Relaxed structures: SnGeSTe

One point defect at a time was put into SnGeSTe: Te vacancy; S-on-Te antisite. The perfect cell has 28 atoms. Its lattice was held, and the atoms relaxed.

SnGeSTe (R3m), relaxed in PBE (CP2K):
{"group": "R3m", "cell": {"a": 4.193, "c": 21.642}, "sites": [["Ge", "3a", 0, 0, 0.5052], ["S", "3a", 0, 0, 0.2593], ["Sn", "3a", 0, 0, 0.9887], ["Te", "3a", 0, 0, 0.7678]]}

A neutral Te vacancy in SnGeSTe (R3m), 28-atom cell, relaxed in PBEsol (VASP):
{"group": "R3", "cell": {"a": 10.88, "c": 20.525}, "sites": [["Ge", "3a", 0, 0, 0.2026], ["Ge", "9b", 0.04, 0.8137, 0.8702], ["Ge", "9b", 0.1434, 0.4257, 0.2068], ["S", "3a", 0, 0, 0.458], ["S", "9b", 0.0187, 0.7503, 0.1345], ["S", "9b", 0.1018, 0.4072, 0.452], ["Sn", "3a", 0, 0, 0.7313], ["Sn", "9b", 0.064, 0.8269, 0.3872], ["Sn", "9b", 0.1742, 0.4539, 0.7231], ["Te", "9b", 0.0596, 0.8156, 0.62], ["Te", "9b", 0.1468, 0.4236, 0.9438]]}

A neutral Te vacancy in SnGeSTe (R3m), 28-atom cell, relaxed in PBE (CP2K):
{"group": "R3", "cell": {"a": 11.092, "c": 21.642}, "sites": [["Ge", "3a", 0, 0, 0.7945], ["Ge", "9b", 0.0494, 0.2406, 0.4564], ["Ge", "9b", 0.1429, 0.7073, 0.7961], ["S", "3a", 0, 0, 0.5455], ["S", "9b", 0.0283, 0.2552, 0.2167], ["S", "9b", 0.0798, 0.6842, 0.5334], ["Sn", "3a", 0, 0, 0.2678], ["Sn", "9b", 0.0606, 0.2193, 0.9417], ["Sn", "9b", 0.1624, 0.7328, 0.2773], ["Te", "9b", 0.0558, 0.2424, 0.725], ["Te", "9b", 0.1475, 0.7254, 0.0492]]}

A neutral S-on-Te antisite in SnGeSTe (R3m), 28-atom cell, relaxed in PBEsol (VASP):
{"group": "R3", "cell": {"a": 10.88, "c": 20.525}, "sites": [["Ge", "3a", 0, 0, 0.2069], ["Ge", "9b", 0.0467, 0.8269, 0.8754], ["Ge", "9b", 0.1458, 0.4268, 0.2068], ["S", "3a", 0, 0, 0.4581], ["S", "3a", 0, 0, 0.9373], ["S", "9b", 0.0483, 0.8058, 0.1268], ["S", "9b", 0.1322, 0.4278, 0.4558], ["Sn", "3a", 0, 0, 0.7194], ["Sn", "9b", 0.0488, 0.8098, 0.391], ["Sn", "9b", 0.1477, 0.4341, 0.7237], ["Te", "9b", 0.0508, 0.809, 0.6156], ["Te", "9b", 0.1429, 0.4255, 0.9487]]}

A neutral S-on-Te antisite in SnGeSTe (R3m), 28-atom cell, relaxed in PBE (CP2K):
{"group": "R3", "cell": {"a": 11.092, "c": 21.642}, "sites": [["Ge", "3a", 0, 0, 0.7898], ["Ge", "9b", 0.053, 0.2398, 0.4563], ["Ge", "9b", 0.1606, 0.713, 0.7892], ["S", "3a", 0, 0, 0.0653], ["S", "3a", 0, 0, 0.5447], ["S", "9b", 0.0392, 0.2363, 0.2134], ["S", "9b", 0.14, 0.7152, 0.5433], ["Sn", "3a", 0, 0, 0.2792], ["Sn", "9b", 0.048, 0.2356, 0.9409], ["Sn", "9b", 0.143, 0.7146, 0.2737], ["Te", "9b", 0.0508, 0.2416, 0.7197], ["Te", "9b", 0.1425, 0.7187, 0.0529]]}
